Cu3InSb (P-6m2)

Cu3InSb was derived from Ni3InSb (P-6m2) by replacing Ni by Cu.

The geometry is from r2SCAN (our DFT code, 500 eV cutoff) under symmetry constraints. Values from the hybrid HSE06 (our DFT code), PBEsol (our DFT code) and the machine-learned potential MACE-MPA-0 follow a separate relaxation.

Computing times, on virtual CPUs of a shared AMD EPYC server
Method | k-points | One run
r2SCAN (our DFT code) | 10×10×7 | 43 s on 1 CPU
r2SCAN (GPAW) | 10×10×7 | not given
PBEsol (our DFT code) | 10×10×7 | 27 s on 1 CPU
r2SCAN+rVV10 (our DFT code) | 10×10×7 | 24 s on 1 CPU
HSE06 (our DFT code) | 8×8×6 | 57 s on 4 CPUs
MACE-MPA-0 | n/a | under 1 s on 1 CPU
One run is the wall time to compute the 5-atom cell from scratch, at fixed geometry with those k-points, plus any analysis of its bands, orbitals and charges, which differs between methods.

A machine-learned potential finds that this structure, once disturbed, distorts and gains at least 27 meV per atom. HSE06 tends to make a metal's bands too wide and its moments too large, so a GGA is often nearer to measurement. The density of states is a broadened average over interpolated bands, and can be 20% or more from the value at the Fermi level itself.

The crystal is hexagonal (P-6m2). Its primitive cell in fractional coordinates:
a, b, c = 4.345, 4.345, 5.319 Å; α, β, γ = 90°, 90°, 120°
Cu 0 0 0
Cu 0.3333 0.6667 0.2607
Cu 0.3333 0.6667 0.7393
In 0 0 0.5
Sb 0.6667 0.3333 0

Property | Method and value
Formation energy (eV/atom) | r2SCAN gives 0.129, HSE06 gives 0.058, PBEsol gives 0.126, MACE-MPA-0 gives 0.128
Volume per atom (Å³) | r2SCAN gives 17.39, HSE06 gives 17.87, PBEsol gives 17.03, MACE-MPA-0 gives 18.03
Bulk modulus (GPa) | HSE06 gives 77
Density of states at E_F (states/eV per atom) | r2SCAN gives 0.37, HSE06 gives 0.30, PBEsol gives 0.40
Highest phonon at Γ (cm⁻¹) | PBEsol gives 214, MACE-MPA-0 gives 185

It has no band gap in r2SCAN. It has none in HSE06 either.

At 0 K, MACE-MPA-0 finds it unstable, with imaginary vibration at the zone centre (down to 34i cm⁻¹). In r2SCAN it is unstable against its elements.